Relaxed structures from a DFT study of interstitial Si in Al2O3 (R-3c)

They can include metastable forms and reference structures, such as a clean host or a free molecule. Learned potentials proposed many of the starting structures, and made any amorphous part.

A periodic cell (Al76O114Si, charge -1, atomic moments summing to 0.5 μB), relaxed in r2SCAN:
191
Lattice="7.1392 9.6176 4.3319 11.8987 -1.3739 -4.3319 -4.7595 10.9915 -4.3319" pbc="T T T"
O 8.069 10.993 -7.577
O 7.903 8.124 -7.514
O 5.534 9.832 -7.422
Al 7.199 9.636 -6.691
Al 9.528 11.002 -6.26
Al 7.162 6.841 -6.198
Al 4.774 11.025 -6.198
O 8.794 4.238 -5.42
O 6.226 5.47 -5.359
O 10.969 5.49 -5.421
O 4.034 6.772 -5.388
O 8.804 6.752 -5.399
O 1.625 8.361 -5.359
O 6.398 8.351 -5.388
O 11.156 8.356 -5.422
O 3.849 9.608 -5.388
O 8.606 9.63 -5.402
O 1.636 10.882 -5.401
O 6.429 10.901 -5.359
O 11.162 10.879 -5.414
O 4.03 12.492 -5.399
O 8.785 12.465 -5.415
O 6.212 13.74 -5.42
O 10.967 13.681 -5.437
O 8.745 14.958 -5.398
Al 7.151 4.106 -4.564
Al 11.871 4.103 -4.579
Al -0.019 8.242 -4.565
Al 9.523 8.247 -4.569
Al 2.376 12.367 -4.569
Al 7.148 12.383 -4.565
Al 11.899 12.361 -4.576
Al 4.76 8.243 -4.458
Al 9.483 16.447 -4.541
Al 11.899 1.363 -4.098
Al 4.773 5.487 -4.063
Al 9.525 5.497 -4.095
Al -2.381 9.628 -4.097
Al 2.366 9.611 -4.063
Al 7.14 9.633 -4.064
Al 11.876 9.636 -4.096
Al 4.755 13.744 -4.095
Al 9.529 13.735 -4.097
O 12.616 2.846 -3.254
O 10.432 4.119 -3.256
O 3.095 5.37 -3.271
O 7.887 5.374 -3.263
O 12.604 5.363 -3.26
O 0.711 6.971 -3.263
O 10.258 6.98 -3.255
O 8.081 8.239 -3.271
O 12.761 8.275 -3.256
O 10.244 9.513 -3.252
O 3.104 11.122 -3.271
O 12.619 11.114 -3.258
O 0.918 12.358 -3.252
O 5.682 12.387 -3.263
O -1.656 13.615 -3.258
O 3.105 13.637 -3.254
O 5.496 15.218 -3.256
Al 11.899 17.861 -3.321
O 8.052 0.034 -3.181
O 10.25 1.289 -3.245
O 7.867 2.857 -3.245
O 5.684 4.105 -3.242
O 5.486 6.973 -3.221
O -1.458 8.246 -3.246
O 3.297 8.251 -3.221
O 0.714 9.513 -3.242
O 5.497 9.507 -3.221
O -1.65 11.104 -3.247
O 7.882 11.113 -3.242
O 10.442 12.364 -3.246
O 7.871 13.627 -3.246
O 12.625 13.621 -3.245
O 10.224 15.199 -3.182
O 15.03 15.21 -3.245
O 8.038 16.475 -3.245
O 12.888 16.397 -3.09
O 10.136 17.737 -3.09
Al 4.764 2.74 -2.407
Al 14.271 2.741 -2.411
Al 9.518 2.756 -2.407
Al -2.372 6.867 -2.407
Al 2.36 6.862 -2.433
Al 7.156 6.857 -2.433
Al 11.904 6.862 -2.412
Al -0.008 10.992 -2.407
Al 4.763 11.013 -2.433
Al 9.524 10.999 -2.407
Al 14.277 11.001 -2.411
Al 2.384 15.121 -2.411
Al 7.133 15.109 -2.407
Al 11.885 15.053 -2.359
Al 9.474 19.277 -2.358
Al 14.237 8.278 -1.988
Al -0.008 16.433 -1.988
Al 4.746 0.002 -1.928
Al 2.371 4.113 -1.931
Al 7.151 4.104 -1.938
Al 11.895 4.109 -1.933
Al -0.021 8.242 -1.939
Al 9.531 8.24 -1.932
Al 2.378 12.378 -1.931
Al 7.15 12.384 -1.939
Al 11.904 12.353 -1.928
Al 16.649 12.374 -1.933
Al 4.773 16.49 -1.933
Al 9.483 16.482 -1.866
Al 4.76 8.244 -1.763
O 3.769 6.744 -1.153
Si 16.658 6.87 -1.177
O 6.554 8.135 -1.153
O 3.957 9.852 -1.153
O 4.036 1.479 -1.083
O 1.456 2.748 -1.081
O 6.224 2.735 -1.089
O -0.741 4.003 -1.091
O 4.032 3.972 -1.108
O 8.8 4.006 -1.089
O 15.735 5.284 -1.113
O 1.596 5.581 -1.108
O 6.441 5.579 -1.142
O 11.183 5.6 -1.092
O 8.647 6.835 -1.108
O 13.36 6.871 -1.08
O 1.611 8.12 -1.142
O 11.171 8.13 -1.081
O 15.747 8.462 -1.113
O 8.824 9.749 -1.108
O 13.504 9.767 -1.105
O 1.424 11.01 -1.108
O 6.227 11.032 -1.142
O 10.981 10.999 -1.082
O 15.722 11.052 -1.066
O 4.036 12.315 -1.108
O 8.799 12.266 -1.089
O 13.542 12.265 -1.083
O 11.177 13.837 -1.07
O 1.653 13.852 -1.081
O 6.41 13.861 -1.089
O 3.838 15.128 -1.092
O 8.585 15.104 -1.067
O 1.648 16.378 -1.08
O 6.413 16.371 -1.088
O 4.091 17.955 -1.067
O 6.231 19.236 -1.084
Al 4.779 5.435 -0.3
Al 2.318 9.632 -0.3
Al 7.183 9.664 -0.3
Al 2.384 1.376 -0.245
Al 9.55 5.481 -0.247
Al 11.896 9.62 -0.245
Al 16.643 9.669 -0.209
Al 9.52 13.734 -0.237
Al 4.758 13.773 -0.247
Al 2.433 17.85 -0.21
Al 4.755 2.719 0.236
Al 2.324 6.814 0.192
Al 7.216 6.849 0.192
Al 11.908 6.875 0.234
Al 9.547 11.002 0.236
Al 14.271 10.985 0.235
Al 4.739 11.068 0.192
Al 2.371 15.118 0.234
Al 7.138 15.107 0.237
O 5.571 6.576 0.95
Al 4.76 8.244 0.933
O 2.91 8.375 0.949
O 5.799 9.78 0.949
O 3.283 5.435 1.006
O 7.93 8.368 1.006
O 3.066 10.927 1.006
O 5.492 4.166 1.076
O 8.092 5.486 1.072
O 10.265 6.754 1.078
O 12.624 8.361 1.087
O 10.455 9.619 1.074
O 7.925 10.917 1.076
O 12.627 10.88 1.086
O 5.482 12.508 1.073
O 10.257 12.477 1.08
O 8.056 13.731 1.078
O 3.297 13.756 1.078
O 5.491 15.012 1.076
Al 9.529 8.24 1.921
Al 7.131 12.365 1.92
Al 7.191 9.637 2.344
O 6.594 8.237 3.219
O 8.846 9.527 3.227
O 6.411 11.099 3.252

A periodic cell (Al76O114Si, charge +1, atomic moments summing to 0.6 μB), relaxed in r2SCAN:
191
Lattice="7.1392 9.6176 4.3319 11.8987 -1.3739 -4.3319 -4.7595 10.9915 -4.3319" pbc="T T T"
O 8.08 11.007 -7.573
O 7.88 8.128 -7.549
O 5.556 9.863 -7.427
Al 7.214 9.648 -6.705
Al 9.536 11.007 -6.252
Al 7.171 6.811 -6.206
Al 4.794 11.048 -6.206
O 8.796 4.232 -5.412
O 10.975 5.492 -5.415
O 4.041 6.805 -5.444
O 8.8 6.754 -5.396
O 6.365 8.342 -5.444
O 11.161 8.356 -5.409
O 3.871 9.586 -5.443
O 8.599 9.621 -5.401
O 1.646 10.881 -5.401
O 11.169 10.878 -5.409
O 4.029 12.488 -5.396
O 8.792 12.474 -5.41
O 6.215 13.745 -5.412
O 10.973 13.708 -5.424
O 8.767 14.979 -5.406
O 6.224 5.461 -5.35
O 1.616 8.367 -5.35
O 6.437 10.904 -5.35
Al 7.155 4.097 -4.557
Al 11.881 4.11 -4.576
Al -0.03 8.242 -4.557
Al 9.522 8.243 -4.564
Al 2.379 12.369 -4.564
Al 7.152 12.392 -4.557
Al 11.9 12.359 -4.568
Al 4.759 8.244 -4.5
Al 9.481 16.457 -4.533
Al 11.903 1.374 -4.091
Al 4.783 5.47 -4.071
Al 9.523 5.495 -4.089
Al -2.38 9.625 -4.092
Al 2.345 9.611 -4.071
Al 11.881 9.625 -4.09
Al 7.15 9.651 -4.071
Al 4.758 13.743 -4.089
Al 9.525 13.736 -4.091
O 12.625 2.86 -3.256
O 3.12 5.401 -3.253
O 12.616 5.378 -3.253
O 8.042 8.245 -3.253
O 12.794 8.248 -3.258
O 3.117 11.085 -3.252
O 12.622 11.099 -3.25
O -1.644 13.625 -3.25
O 8.059 0.013 -3.217
O 10.251 1.303 -3.244
O 7.868 2.854 -3.24
O 5.686 4.104 -3.232
O 10.442 4.128 -3.249
O 7.881 5.374 -3.25
O 0.713 6.975 -3.25
O 5.486 6.98 -3.244
O 10.244 6.984 -3.245
O -1.462 8.246 -3.24
O 3.301 8.246 -3.244
O 0.711 9.511 -3.232
O 5.49 9.505 -3.244
O 10.239 9.508 -3.248
O -1.654 11.106 -3.241
O 7.881 11.116 -3.233
O 0.925 12.357 -3.248
O 5.684 12.383 -3.249
O 10.445 12.367 -3.241
O 3.108 13.623 -3.245
O 7.872 13.631 -3.241
O 12.631 13.605 -3.241
O 5.483 15.222 -3.25
O 10.238 15.216 -3.217
O 15.041 15.201 -3.244
O 8.024 16.47 -3.244
O 12.903 16.362 -3.096
O 10.097 17.741 -3.096
Al 11.898 17.861 -3.04
Al 4.763 2.74 -2.402
Al 14.271 2.743 -2.41
Al 9.521 2.77 -2.405
Al 7.15 6.848 -2.421
Al -2.362 6.857 -2.405
Al 2.355 6.871 -2.421
Al 11.893 6.863 -2.404
Al -0.009 10.992 -2.402
Al 4.772 11.012 -2.421
Al 9.524 10.999 -2.402
Al 14.278 11 -2.41
Al 11.887 15.033 -2.372
Al 2.389 15.112 -2.404
Al 7.119 15.104 -2.405
Al 9.454 19.286 -2.372
Al 4.759 8.244 -1.96
Al 14.227 8.283 -1.97
Al -0.009 16.423 -1.97
Al 4.737 0.007 -1.92
Al 2.378 4.111 -1.929
Al 7.146 4.104 -1.928
Al 11.898 4.116 -1.926
Al -0.019 8.247 -1.928
Al 9.529 8.247 -1.929
Al 11.903 12.343 -1.92
Al 2.372 12.373 -1.928
Al 7.151 12.38 -1.929
Al 16.653 12.368 -1.926
Al 4.765 16.49 -1.926
Al 9.452 16.49 -1.874
O 15.767 5.408 -1.179
O 15.837 8.372 -1.178
O 4.033 1.486 -1.077
O 1.457 2.747 -1.081
O 6.221 2.74 -1.077
O -0.731 4.004 -1.089
O 4.033 3.994 -1.103
O 8.794 4.011 -1.083
O 1.642 5.603 -1.099
O 6.43 5.594 -1.12
O 11.176 5.609 -1.089
O 3.855 6.886 -1.07
O 8.605 6.864 -1.099
O 13.372 6.876 -1.079
O 1.629 8.122 -1.12
O 6.387 8.14 -1.07
O 11.171 8.132 -1.081
O 4.035 9.705 -1.07
O 8.803 9.739 -1.103
O 13.524 9.748 -1.092
O 1.442 10.998 -1.103
O 6.219 11.015 -1.121
O 10.975 10.993 -1.077
O 15.727 11.022 -1.074
O 4.031 12.264 -1.099
O 8.795 12.261 -1.077
O 13.545 12.253 -1.078
O 11.171 13.847 -1.069
O 1.651 13.852 -1.081
O 6.408 13.854 -1.083
O 3.833 15.118 -1.089
O 8.588 15.106 -1.064
O 1.637 16.387 -1.078
O 6.406 16.371 -1.08
O 4.062 17.965 -1.074
O 6.219 19.239 -1.078
Si 16.658 6.87 -0.906
Al 4.776 5.448 -0.289
Al 2.33 9.627 -0.289
Al 7.172 9.656 -0.289
Al 2.385 1.379 -0.236
Al 9.538 5.486 -0.244
Al 11.892 9.62 -0.236
Al 16.651 9.665 -0.201
Al 9.516 13.737 -0.232
Al 4.759 13.761 -0.244
Al 2.425 17.844 -0.201
Al 4.762 2.729 0.242
Al 2.327 6.818 0.208
Al 7.21 6.85 0.208
Al 11.896 6.874 0.241
Al 9.534 11.003 0.242
Al 14.272 10.988 0.24
Al 4.741 11.063 0.207
Al 2.377 15.109 0.241
Al 7.136 15.11 0.243
O 3.298 5.454 1.018
O 5.533 6.672 0.969
O 3.011 8.359 0.969
O 7.906 8.372 1.018
O 5.734 9.7 0.969
O 3.074 10.904 1.018
O 5.498 4.208 1.074
O 8.072 5.489 1.079
O 10.249 6.756 1.076
Al 4.759 8.244 1.075
O 12.605 8.364 1.091
O 10.44 9.625 1.082
O 7.885 10.901 1.074
O 12.626 10.877 1.091
O 5.488 12.49 1.078
O 10.253 12.484 1.084
O 3.303 13.742 1.076
O 8.066 13.742 1.087
O 5.493 14.999 1.082
Al 9.526 8.239 1.921
Al 7.136 12.374 1.928
Al 7.199 9.642 2.362
O 6.471 8.203 3.154
O 8.819 9.519 3.24
O 6.408 11.086 3.253

A periodic cell (Al76O114Si, charge +3, atomic moments summing to 0.6 μB), relaxed in r2SCAN:
191
Lattice="7.1392 9.6176 4.3319 11.8987 -1.3739 -4.3319 -4.7595 10.9915 -4.3319" pbc="T T T"
O 7.875 8.131 -7.583
O 5.493 9.738 -7.593
O 8.073 10.982 -7.598
Al 7.136 9.612 -6.741
Al 7.149 6.88 -6.257
Al 9.521 10.928 -6.289
Al 4.763 10.992 -6.258
Si 9.515 13.739 -5.824
O 8.773 4.233 -5.413
O 6.188 5.481 -5.414
O 10.966 5.489 -5.429
O 4.044 6.758 -5.392
O 8.783 6.753 -5.413
O 1.653 8.353 -5.407
O 6.411 8.357 -5.418
O 11.168 8.35 -5.421
O 3.837 9.622 -5.427
O 8.595 9.604 -5.418
O 1.651 10.878 -5.423
O 6.415 10.887 -5.415
O 11.158 10.894 -5.421
O 8.771 12.367 -5.372
O 4.027 12.482 -5.422
O 6.23 13.738 -5.421
O 11.075 13.78 -5.372
O 8.699 15.069 -5.372
Al 7.131 4.112 -4.573
Al 11.806 4.118 -4.588
Al 0.006 8.245 -4.574
Al 9.517 8.234 -4.574
Al 4.768 8.272 -4.576
Al 2.392 12.351 -4.58
Al 7.125 12.365 -4.535
Al 11.9 12.355 -4.536
Al 9.52 16.496 -4.536
Al 11.825 1.319 -4.088
Al 4.782 5.549 -4.083
Al 9.482 5.506 -4.091
Al -2.377 9.584 -4.091
Al 2.379 9.625 -4.102
Al 7.138 9.621 -4.094
Al 11.898 9.602 -4.101
Al 4.741 13.743 -4.1
Al 11.906 17.871 -4.1
O 8.058 0 -3.259
O 10.216 1.26 -3.255
O 12.528 2.844 -3.325
O 10.402 4.126 -3.257
O 7.834 5.384 -3.255
O 12.608 5.374 -3.266
O 10.238 6.971 -3.252
O -1.447 8.217 -3.255
O 12.821 8.231 -3.261
O 3.31 8.264 -3.265
O 5.489 9.521 -3.252
O 10.253 9.485 -3.254
O -1.641 11.07 -3.258
O 3.103 11.103 -3.259
O 0.933 12.342 -3.255
O -1.595 13.552 -3.326
O 3.092 13.629 -3.261
O 5.461 15.227 -3.254
O 12.83 16.506 -3.254
O 7.837 2.864 -3.246
O 5.613 4.122 -3.25
O 3.106 5.386 -3.249
O 0.757 6.924 -3.25
O 5.495 7.003 -3.248
O 8.063 8.251 -3.245
O 0.734 9.48 -3.247
O 7.852 11.106 -3.226
O 12.621 11.088 -3.246
O 10.441 12.326 -3.201
O 5.666 12.374 -3.246
O 7.828 13.644 -3.201
O 12.626 13.615 -3.226
O 10.276 15.247 -3.201
O 14.994 15.226 -3.245
O 8.066 16.496 -3.226
O 10.257 17.754 -3.246
Al 9.515 13.739 -2.608
Al 4.785 2.689 -2.427
Al 9.49 2.743 -2.408
Al -2.398 6.865 -2.406
Al 2.412 6.924 -2.427
Al 7.139 6.884 -2.407
Al 11.89 6.871 -2.409
Al 9.511 10.916 -2.425
Al 0.012 10.97 -2.409
Al 4.735 10.992 -2.416
Al 14.284 10.973 -2.416
Al 2.38 15.115 -2.409
Al 11.961 15.146 -2.425
Al 7.072 15.154 -2.425
Al 9.525 19.252 -2.416
Al 2.376 4.121 -2.045
Al 11.837 4.147 -1.956
Al 0.047 16.523 -1.956
Al 4.768 -0.031 -1.937
Al 7.137 4.134 -1.93
Al -0.016 8.237 -1.931
Al 9.518 8.226 -1.926
Al 14.271 8.236 -1.926
Al 4.775 8.27 -1.937
Al 11.931 12.301 -1.919
Al 2.371 12.371 -1.927
Al 7.062 12.365 -1.918
Al 16.621 12.369 -1.937
Al 4.739 16.493 -1.925
Al 9.551 16.55 -1.919
O 8.817 12.381 -1.186
O 11.04 13.814 -1.187
O 8.687 15.022 -1.186
O 4.05 1.479 -1.124
O 6.192 2.764 -1.091
O -0.75 3.992 -1.124
O 8.781 4.01 -1.089
O 6.405 5.615 -1.097
O 11.153 5.612 -1.085
O 15.916 5.592 -1.089
O 3.827 6.893 -1.124
O 8.591 6.874 -1.082
O 13.354 6.858 -1.083
O 1.643 8.104 -1.09
O 6.413 8.143 -1.081
O 11.165 8.126 -1.087
O 15.93 8.128 -1.09
O 4.026 9.733 -1.091
O 13.548 9.722 -1.095
O 8.786 9.758 -1.082
O 1.449 10.988 -1.09
O 6.211 10.997 -1.074
O 10.964 10.975 -1.06
O 15.728 10.987 -1.091
O 13.54 12.248 -1.074
O 4.02 12.254 -1.095
O 1.637 13.854 -1.083
O 6.397 13.866 -1.06
O 3.829 15.116 -1.087
O 1.657 16.383 -1.085
O 6.431 16.36 -1.082
O 4.032 17.972 -1.081
O 6.219 19.223 -1.081
O 1.551 2.836 -0.975
O 3.901 4.05 -0.975
O 1.675 5.477 -0.974
Al 2.423 1.298 -0.257
Al 4.797 5.573 -0.257
Al 9.506 5.498 -0.242
Al 2.38 9.638 -0.248
Al 7.129 9.625 -0.241
Al 11.913 9.592 -0.245
Al 16.634 9.61 -0.248
Al 4.724 13.736 -0.244
Al 2.382 17.867 -0.242
Al 9.515 13.739 -0.121
Al 4.837 2.714 0.244
Al 7.161 6.892 0.241
Al 11.896 6.865 0.238
Al 2.364 6.957 0.244
Al 9.547 10.942 0.249
Al 4.747 10.99 0.231
Al 14.28 10.983 0.23
Al 2.371 15.114 0.238
Al 7.075 15.109 0.249
Al 2.375 4.121 0.432
O 3.333 5.585 1.006
O 5.484 4.251 1.066
O 8.052 5.505 1.08
O 10.247 6.748 1.087
O 5.506 6.785 1.075
O 12.634 8.342 1.08
O 3.117 8.379 1.077
O 7.879 8.38 1.076
O 5.695 9.638 1.086
O 10.45 9.598 1.084
O 3.105 10.878 1.073
O 7.897 10.935 1.082
O 12.635 10.858 1.067
O 5.46 12.477 1.067
O 10.245 12.475 1.083
O 3.282 13.736 1.08
O 8.055 13.739 1.083
O 5.46 14.999 1.084
Al 9.526 8.233 1.925
Al 4.765 8.267 1.924
Al 7.07 12.368 1.905
Al 7.146 9.609 2.402
O 6.216 8.247 3.243
O 8.794 9.503 3.235
O 6.432 11.112 3.242

A periodic cell (Al76O114Si, charge +4), relaxed in r2SCAN:
191
Lattice="7.1392 9.6176 4.3319 11.8987 -1.3739 -4.3319 -4.7595 10.9915 -4.3319" pbc="T T T"
O 7.884 8.135 -7.572
O 5.5 9.741 -7.584
O 8.094 10.98 -7.603
Al 7.135 9.607 -6.729
Al 7.153 6.88 -6.244
Al 9.514 10.926 -6.244
Al 4.768 10.991 -6.24
Si 9.519 13.737 -6.047
O 8.791 4.23 -5.392
O 6.195 5.479 -5.405
O 10.967 5.505 -5.425
O 4.051 6.761 -5.385
O 8.786 6.753 -5.401
O 1.657 8.355 -5.396
O 6.414 8.356 -5.404
O 11.166 8.359 -5.417
O 3.838 9.625 -5.408
O 8.595 9.603 -5.406
O 1.649 10.888 -5.405
O 6.429 10.89 -5.414
O 11.157 10.897 -5.414
O 8.782 12.411 -5.432
O 4.032 12.484 -5.408
O 6.239 13.741 -5.414
O 11.036 13.765 -5.432
O 8.739 15.039 -5.433
Al 7.14 4.11 -4.567
Al 11.809 4.166 -4.586
Al 9.52 8.232 -4.56
Al 0.01 8.25 -4.567
Al 4.772 8.272 -4.561
Al 2.395 12.358 -4.566
Al 7.152 12.377 -4.543
Al 11.882 12.37 -4.544
Al 9.523 16.469 -4.544
Al 11.841 1.318 -4.051
Al 9.489 5.504 -4.08
Al 4.791 5.551 -4.084
Al -2.372 9.588 -4.08
Al 2.383 9.63 -4.087
Al 7.138 9.623 -4.082
Al 11.903 9.607 -4.085
Al 4.748 13.741 -4.085
Al 11.905 17.871 -4.084
O 10.457 4.097 -3.252
O 3.1 5.396 -3.272
O 12.602 5.361 -3.271
O 12.825 8.228 -3.252
O -1.637 11.13 -3.253
O 3.093 13.632 -3.252
O 8.07 0.004 -3.241
O 10.239 1.266 -3.234
O 12.749 2.78 -3.187
O 7.847 2.863 -3.233
O 5.618 4.127 -3.241
O 7.847 5.381 -3.246
O 0.756 6.925 -3.241
O 5.489 6.996 -3.223
O 10.242 6.966 -3.24
O -1.444 8.227 -3.246
O 3.315 8.261 -3.238
O 8.065 8.253 -3.232
O 0.736 9.486 -3.233
O 5.492 9.518 -3.237
O 10.256 9.481 -3.245
O 3.1 11.109 -3.241
O 7.866 11.113 -3.238
O 12.629 11.091 -3.239
O 10.448 12.315 -3.213
O 0.923 12.357 -3.234
O 5.67 12.37 -3.238
O 7.822 13.647 -3.212
O 12.62 13.62 -3.239
O -1.644 13.776 -3.185
O 5.462 15.23 -3.245
O 14.997 15.224 -3.232
O 10.288 15.255 -3.213
O 8.071 16.484 -3.239
O 12.838 16.507 -3.244
O 10.257 17.757 -3.239
Al 9.519 13.739 -2.693
Al 4.798 2.698 -2.422
Al 9.5 2.74 -2.389
Al -2.396 6.87 -2.398
Al 2.404 6.929 -2.423
Al 7.147 6.884 -2.398
Al 11.892 6.878 -2.397
Al 9.514 10.917 -2.421
Al 0.017 10.979 -2.389
Al 4.738 10.99 -2.405
Al 14.29 10.974 -2.405
Al 2.391 15.116 -2.397
Al 11.966 15.146 -2.421
Al 7.077 15.155 -2.421
Al 9.528 19.254 -2.405
Al 2.38 4.122 -2.154
Al 4.767 -0.02 -1.914
Al 7.151 4.13 -1.926
Al 11.845 4.158 -1.912
Al 9.521 8.227 -1.912
Al 14.274 8.236 -1.908
Al -0.013 8.25 -1.926
Al 4.773 8.261 -1.914
Al 11.937 12.296 -1.919
Al 2.376 12.373 -1.908
Al 7.06 12.366 -1.919
Al 16.637 12.369 -1.914
Al 0.059 16.515 -1.912
Al 4.744 16.494 -1.912
Al 9.559 16.555 -1.92
O 8.818 12.371 -1.201
O 11.053 13.816 -1.202
O 8.684 15.03 -1.201
O 4.028 1.522 -1.06
O 6.182 2.776 -1.075
O -0.697 3.995 -1.06
O 8.795 4.012 -1.085
O 6.423 5.612 -1.093
O 11.159 5.616 -1.074
O 15.921 5.587 -1.082
O 13.356 6.847 -1.082
O 3.808 6.85 -1.061
O 8.594 6.876 -1.069
O 1.644 8.088 -1.075
O 6.407 8.133 -1.06
O 11.169 8.128 -1.073
O 15.935 8.128 -1.075
O 4.025 9.724 -1.073
O 13.555 9.725 -1.076
O 8.787 9.756 -1.073
O 1.451 10.989 -1.076
O 6.214 10.997 -1.064
O 10.969 10.972 -1.054
O 15.743 10.989 -1.073
O 13.545 12.248 -1.064
O 4.024 12.251 -1.075
O 1.633 13.862 -1.082
O 6.397 13.867 -1.054
O 3.834 15.116 -1.073
O 1.664 16.381 -1.074
O 6.435 16.365 -1.073
O 4.037 17.972 -1.069
O 6.219 19.238 -1.061
O 1.591 2.836 -0.995
O 3.889 4.081 -0.995
O 1.661 5.449 -0.995
Al 2.387 1.274 -0.255
Al 4.842 5.552 -0.254
Al 9.509 5.501 -0.229
Al 2.379 9.634 -0.233
Al 7.129 9.623 -0.235
Al 11.917 9.592 -0.23
Al 16.644 9.608 -0.234
Al 4.728 13.736 -0.23
Al 9.518 13.739 -0.187
Al 2.389 17.867 -0.229
Al 2.38 4.123 0.158
Al 9.55 10.937 0.247
Al 4.748 10.989 0.245
Al 14.286 10.982 0.245
Al 7.076 15.114 0.247
Al 4.837 2.726 0.282
Al 2.361 6.948 0.281
Al 7.161 6.892 0.252
Al 11.904 6.868 0.25
Al 2.376 15.109 0.251
O 5.482 4.267 1.061
O 3.174 5.431 1.143
O 8.051 5.508 1.092
O 10.254 6.75 1.099
O 5.459 6.757 1.08
O 12.635 8.346 1.095
O 3.117 8.361 1.098
O 7.876 8.375 1.086
O 5.695 9.634 1.1
O 10.453 9.61 1.109
O 3.108 10.87 1.091
O 7.904 10.932 1.091
O 12.635 10.861 1.095
O 5.467 12.48 1.094
O 10.262 12.478 1.06
O 3.29 13.737 1.095
O 8.055 13.727 1.06
O 5.475 14.995 1.11
Al 9.527 8.23 1.933
Al 4.762 8.264 1.944
Al 7.076 12.357 1.91
Al 7.14 9.603 2.406
O 6.216 8.239 3.247
O 8.787 9.492 3.239
O 6.452 11.119 3.257

A periodic cell (Al32O48Si, charge -2), relaxed in r2SCAN:
81
Lattice="-4.7595 -8.2436 0 -9.5189 0 0 -4.7595 -2.7479 -8.6638" pbc="T T T"
Al -7.126 -4.159 -8.471
Al -11.532 -4.11 -8.533
O -14.15 -3.448 -8.459
Al -14.277 -8.276 -8.407
Al -9.499 -8.234 -8.429
O -11.144 -8.376 -7.557
O -15.902 -8.35 -7.557
O -13.519 -6.928 -7.568
O -8.727 -6.799 -7.58
O -10.807 -5.624 -7.619
O -6.277 -5.535 -7.558
O -8.755 -4.259 -7.566
O -10.969 -2.519 -7.637
O -13.364 -9.603 -7.542
O -8.534 -9.491 -7.547
O -6.621 -2.606 -7.512
Si -13.135 -4.149 -7.161
Al -4.95 -2.481 -6.925
Al -11.908 -6.864 -6.747
Al -7.143 -6.929 -6.716
Al -9.461 -2.76 -6.701
Al -9.493 -5.533 -6.259
Al -16.636 -9.667 -6.197
Al -11.978 -9.596 -6.214
Al -14.469 -5.522 -6.1
O -14.966 -9.742 -5.359
O -10.266 -9.746 -5.437
O -12.634 -8.152 -5.352
O -7.876 -8.141 -5.402
O -15.235 -6.935 -5.354
O -10.418 -6.903 -5.415
O -12.577 -5.649 -5.355
O -7.882 -5.64 -5.374
O -10.23 -4.045 -5.423
O -8.078 -2.754 -5.347
O -5.612 -4.096 -5.189
O -12.648 -2.592 -5.06
Al -9.513 -8.275 -4.572
Al -7.202 -4.154 -4.488
Al -11.861 -4.137 -4.517
Al -14.282 -8.265 -4.431
Al -11.886 -6.895 -4.072
Al -7.148 -6.909 -4.055
Al -9.518 -2.755 -4.054
Al -4.739 -2.821 -4.118
O -10.939 -8.275 -3.284
O -6.258 -8.284 -3.261
O -13.532 -6.997 -3.241
O -8.786 -6.991 -3.236
O -11.133 -5.436 -3.216
O -6.434 -5.448 -3.167
O -3.822 -4.186 -3.213
O -8.596 -4.146 -3.226
O -11.111 -2.975 -3.209
O -6.395 -2.87 -3.207
O -8.789 -1.287 -3.177
O -4.065 -1.262 -3.226
Al -2.394 -1.444 -2.498
Al -4.743 -5.574 -2.395
Al -9.496 -5.513 -2.368
Al -7.112 -1.387 -2.437
Al -9.471 -8.252 -1.943
Al -11.861 -4.162 -1.899
Al -7.107 -4.141 -1.893
Al -14.221 -8.425 -1.561
O -10.624 -1.594 -1.27
O -12.374 -8.312 -1.191
O -7.868 -8.364 -1.068
O -10.189 -6.765 -1.091
O -12.79 -5.531 -1.073
O -8.029 -5.521 -1.078
O -5.456 -4.295 -1.074
O -3.141 -2.715 -1.105
O -7.819 -2.649 -1.115
O -5.531 -1.441 -1.121
O -5.475 -6.807 -1.032
O -10.219 -4.274 -1.043
Al -11.829 -6.858 -0.216
Al -7.166 -6.883 -0.212
Al -4.674 -2.842 -0.23
Al -9.464 -2.745 -0.138
